Orthorhombic IrCoAl4 from first principles

This crystal was built from RuCuAl4 (Cmmm; itself made from Al2Cu by substitution) by replacing Cu by Co, then replacing Ru by Ir.

PBEsol: plane-wave DFT (Quantum ESPRESSO), gave the structure
MACE-MPA-0: machine-learned potential, relaxed for itself
r2SCAN: meta-GGA DFT (VASP), at the PBEsol geometry

Computing times, on virtual CPUs of a shared server
Method | k-points | One run
PBEsol (Quantum ESPRESSO) | 8×8×9 | 1.8 min on 8 CPUs
r2SCAN (VASP) | 8×8×9 | not given
MACE-MPA-0 | n/a | under 1 s on 1 CPU
One run is the wall time to compute the 6-atom cell from scratch, at fixed geometry with those k-points, plus any analysis of its bands, orbitals and charges, which differs between methods.

The density of states is a broadened average over interpolated bands, and can be 20% or more from the value at the Fermi level itself. The properties listed below are for a state with no moment on Co. The k-mesh alone can make changes of about 3% in the density of states, so its trend here is hardly resolved.

The crystal is orthorhombic (Cmmm). Its primitive cell in extended XYZ format, in Å:
6
Lattice="2.7086 -4.19 0 2.7086 4.19 0 0 0 4.1692" pbc="T T T"
Al 1.411 0 2.085
Al 1.354 2.095 0
Al 4.006 0 2.085
Al 1.354 -2.095 0
Co 2.709 0 0
Ir 0 0 0

Formation energy (eV/atom): PBEsol gives −0.514, MACE-MPA-0 gives −0.555
Volume per atom (Å³): PBEsol gives 15.77, MACE-MPA-0 gives 15.99
Bulk modulus (GPa): MACE-MPA-0 gives 143
Density of states at E_F (states/eV per atom): PBEsol gives 0.42, r2SCAN gives 0.35

It has no band gap in PBEsol.

At 0 K, MACE-MPA-0 finds it unstable, with imaginary vibration in a supercell of 48 atoms (down to 33i cm⁻¹).